Crystal record: Pd2TeS3 (P21)

Pd2TeS3 was derived from PdSe2 (Pbca) by replacing Se by Te, then replacing 75% of the Te by S in an ordered pattern.

PBE: plane-wave DFT (VASP), gave the structure
MACE-MPA-0: machine-learned potential, relaxed for itself

Computing times, on virtual CPUs of a shared Intel Xeon (Granite Rapids) server
Method | k-points | One run
PBE (VASP) | 5×5×5 | not given
HSEsol (our DFT code) | 3×3×3 | 4.5 min on 2 CPUs
MACE-MPA-0 | n/a | under 1 s on 1 CPU
One run is the wall time to compute the 12-atom cell from scratch, at fixed geometry with those k-points, plus any analysis of its bands, orbitals and charges, which differs between methods.

The density of states is a broadened average over interpolated bands, and can be 20% or more from the value at the Fermi level itself. The formation energy's elemental references include the S8 molecule.

data_Pd2TeS3
_symmetry_space_group_name_H-M 'P21'
_symmetry_Int_Tables_number 4
_cell_length_a 6.117
_cell_length_b 6.036
_cell_length_c 6.225
_cell_angle_alpha 90
_cell_angle_beta 96.56
_cell_angle_gamma 90
loop_
_atom_site_label
_atom_site_fract_x
_atom_site_fract_y
_atom_site_fract_z
S1 0.3728 0.3674 0.3833
Te1 0.8543 0.1021 0.1173
S2 0.114 0.8823 0.3699
S3 0.3552 0.1516 0.8948
Pd1 0.4769 0.9988 0.2669
Pd2 0.001 0.9978 0.7295

At 0 K, MACE-MPA-0 finds no imaginary vibration at the zone centre.

Method | Formation energy (eV/atom) | Volume per atom (Å³) | Bulk modulus (GPa) | Density of states within 0.4 eV of E_F (states/eV per atom)
PBE | −0.129 | 19.03 | n/a | 0.59
MACE-MPA-0 | −0.163 | 18.94 | 82 | n/a

It has no band gap in PBE, and the states at the Fermi level are mainly Pd d and S p.